Monoclinic SrCoSi2O6 from first principles

The starting structure is that of CaFeSi2O6 (C2/c), with Fe replaced by Co, and Ca replaced by Sr.

Method
VASP relaxed the atoms and the lattice in PBE+U, with PBE PAW potentials (O, Si, Co, Sr_sv), a 520 eV cutoff, Gaussian smearing of 0.05 eV, U = 3.32 eV on Co d and 4×4×5 k-points along the computed cell's own vectors. r2SCAN was run once at that geometry, with no U, from the same starting spins. The spins are collinear and spin–orbit coupling is left out, so no moment has an orbital part. An atom's moment is the part within a sphere round it, so the atoms' moments needn't add up to the cell's. In a test, such moments on V to Ni lay typically 0.2 to 0.4 μB from measured ordered moments. In a test, a search of spin orders like the one below ended with antiparallel spins for three in four known antiferromagnets, and with parallel ones for seven in eight ferromagnets.

Computing times, on virtual CPUs of a shared Intel Xeon server
Method | k-points | Work | Runs | Total CPU time
PBE+U (VASP) | 4×4×5 | 1 cell of 20 atoms, relaxed | 4 | 99 min
r2SCAN (VASP) | 4×4×5 | 1 cell of 20 atoms, fixed geometry | 1 | 50 min
A total includes any relaxation, mostly from another method's geometry, and further runs for band edges, spin states, other properties or references, whose cells and meshes can differ.

The PBE+U formation energy is against the pure elements, each relaxed by the same method but with no U on Co. It includes the fitted corrections of Wang et al. (2021) that the Materials Project uses: −0.687 eV for each O and −1.638 eV for each Co. In a test on known compounds, such values lay typically 0.05 eV per atom from measured enthalpies, and over 0.18 in one case of ten. It doesn't show whether the crystal is stable against other compounds.

Structure
The crystal is monoclinic (C2/c). Its 20-atom cell in POSCAR format:
SrCoSi2O6
1.0
4.9807 -4.6272 0.1888
4.9807 4.6272 0.1888
-1.4975 0 5.1295
O Si Co Sr
12 4 2 2
Direct
0.0384 0.1953 0.1462
0.8047 0.9616 0.3538
0.9616 0.8047 0.8538
0.1953 0.0384 0.6462
0.1115 0.6014 0.2952
0.3986 0.8885 0.2048
0.8885 0.3986 0.7048
0.6014 0.1115 0.7952
0.3322 0.3625 0.9823
0.6375 0.6678 0.5177
0.6678 0.6375 0.0177
0.3625 0.3322 0.4823
0.1939 0.3744 0.2175
0.6256 0.8061 0.2825
0.8061 0.6256 0.7825
0.3744 0.1939 0.7175
0.0945 0.9055 0.25
0.9055 0.0945 0.75
0.6997 0.3003 0.25
0.3003 0.6997 0.75

Spin moments in μB, in the same order of atoms:
PBE+U: 0.06 0.06 0.06 0.06 0.03 0.03 0.03 0.03 0.00 0.00 0.00 0.00 0.01 0.01 0.01 0.01 2.75 2.75 0.00 0.00
r2SCAN: 0.07 0.07 0.07 0.07 0.04 0.04 0.04 0.04 0.00 0.00 0.00 0.00 0.01 0.01 0.01 0.01 2.71 2.71 0.00 0.00

Results
Net spin moment of the 20-atom cell: PBE+U gives 6.00 μB, r2SCAN gives 6.00 μB
Formation energy: PBE+U gives −2.931 eV/atom
Volume: PBE+U gives 11.95 Å³ per atom

In PBE+U the state given has parallel spins, and a gap at the computed k-points. Its spins started with sizes of 4 μB on Co. The crystal was first relaxed from a start with parallel spins, and one other pattern of signs was then tried at that geometry. The first state is the one given. The other had antiparallel spins that cancel, and lay within 1 meV per atom of Co of it, above or below. So small a difference leaves the true order open. The relaxation kept the symmetry of the atoms and their starting spins. Any distortions of under 0.02 Å were then averaged out.